Relaxed structures: LaRh3B2

One point defect at a time was put into LaRh3B2: B vacancy; Rh vacancy; La vacancy. The perfect cell has 36 atoms. Its lattice was held, and the atoms relaxed.

LaRh3B2 (P6/mmm), relaxed in r2SCAN (VASP):
{"group": "P6/mmm", "cell": {"a": 5.49, "c": 3.141}, "sites": [["B", "2c", "1/3", "2/3", 0], ["La", "1a", 0, 0, 0], ["Rh", "3g", 0, 0.5, 0.5]]}

A neutral B vacancy in LaRh3B2 (P6/mmm), 36-atom cell, relaxed in r2SCAN (VASP):
{"group": "R32", "cell": {"a": 9.509, "c": 18.846}, "sites": [["B", "3a", 0, 0, 0], ["B", "6c", 0, 0, 0.1659], ["B", "6c", 0, 0, 0.3307], ["B", "9d", 0, 0.3365, 0], ["B", "9e", 0, 0.3178, 0.5], ["La", "9d", 0, 0.6733, 0], ["La", "9e", 0, 0.6795, 0.5], ["Rh", "18f", 0.0002, 0.1698, 0.4089], ["Rh", "18f", 0.0008, 0.1669, 0.9154], ["Rh", "18f", 0.0013, 0.1676, 0.7537]]}

A neutral B vacancy in LaRh3B2 (P6/mmm), 36-atom cell, relaxed in PBEsol (Quantum ESPRESSO):
{"group": "R32", "cell": {"a": 9.445, "c": 18.706}, "sites": [["B", "3a", 0, 0, 0], ["B", "6c", 0, 0, 0.1659], ["B", "6c", 0, 0, 0.3312], ["B", "9d", 0, 0.3366, 0], ["B", "9e", 0, 0.3199, 0.5], ["La", "9d", 0, 0.6723, 0], ["La", "9e", 0, 0.678, 0.5], ["Rh", "18f", 0.0003, 0.1691, 0.4103], ["Rh", "18f", 0.0009, 0.1671, 0.9156], ["Rh", "18f", 0.0012, 0.1675, 0.7531]]}

A neutral Rh vacancy in LaRh3B2 (P6/mmm), 36-atom cell, relaxed in r2SCAN (VASP):
{"group": "C2/m", "cell": {"a": 13.711, "b": 9.509, "c": 8.343, "beta": 115.25}, "sites": [["B", "8j", 0.0842, 0.3332, 0.4184], ["B", "8j", 0.0853, 0.1688, 0.9136], ["B", "8j", 0.2486, 0.1691, 0.7478], ["La", "4i", 0.0781, 0, 0.4032], ["La", "4i", 0.0805, 0.5, 0.9117], ["La", "4i", 0.2467, 0, 0.2435], ["Rh", "2d", 0, 0.5, 0.5], ["Rh", "4e", 0.25, 0.25, 0], ["Rh", "4f", 0.25, 0.25, 0.5], ["Rh", "4i", 0.1677, 0.5, 0.3327], ["Rh", "4i", 0.17, 0, 0.8271], ["Rh", "8j", 0.0822, 0.2435, 0.1599], ["Rh", "8j", 0.0823, 0.2507, 0.6653]]}

A neutral Rh vacancy in LaRh3B2 (P6/mmm), 36-atom cell, relaxed in PBEsol (Quantum ESPRESSO):
{"group": "C2/m", "cell": {"a": 13.611, "b": 9.445, "c": 8.284, "beta": 115.21}, "sites": [["B", "8j", 0.084, 0.3329, 0.4178], ["B", "8j", 0.0849, 0.1661, 0.9141], ["B", "8j", 0.2491, 0.1696, 0.7482], ["La", "4i", 0.0793, 0, 0.4058], ["La", "4i", 0.0811, 0.5, 0.9129], ["La", "4i", 0.2474, 0, 0.2446], ["Rh", "2d", 0, 0.5, 0.5], ["Rh", "4e", 0.25, 0.25, 0], ["Rh", "4f", 0.25, 0.25, 0.5], ["Rh", "4i", 0.1676, 0.5, 0.3327], ["Rh", "4i", 0.1698, 0, 0.8278], ["Rh", "8j", 0.082, 0.2436, 0.1607], ["Rh", "8j", 0.0822, 0.2505, 0.6657]]}

A neutral La vacancy in LaRh3B2 (P6/mmm), 36-atom cell, relaxed in r2SCAN (VASP):
{"group": "R-3m", "cell": {"a": 9.509, "c": 18.846}, "sites": [["B", "18f", 0, 0.3388, 0], ["B", "18g", 0, 0.3324, 0.5], ["La", "3b", 0, 0, 0.5], ["La", "6c", 0, 0, 0.1398], ["La", "6c", 0, 0, 0.3249], ["Rh", "18h", 0.0014, 0.5007, 0.0891], ["Rh", "18h", 0.0029, 0.5014, 0.2593], ["Rh", "18h", 0.0058, 0.5029, 0.4184]]}

A neutral La vacancy in LaRh3B2 (P6/mmm), 36-atom cell, relaxed in PBEsol (Quantum ESPRESSO):
{"group": "R-3m", "cell": {"a": 9.445, "c": 18.706}, "sites": [["B", "18f", 0, 0.3387, 0], ["B", "18g", 0, 0.3323, 0.5], ["La", "3b", 0, 0, 0.5], ["La", "6c", 0, 0, 0.1421], ["La", "6c", 0, 0, 0.3259], ["Rh", "18h", 0.0011, 0.5005, 0.088], ["Rh", "18h", 0.0023, 0.5011, 0.2577], ["Rh", "18h", 0.0053, 0.5026, 0.4176]]}
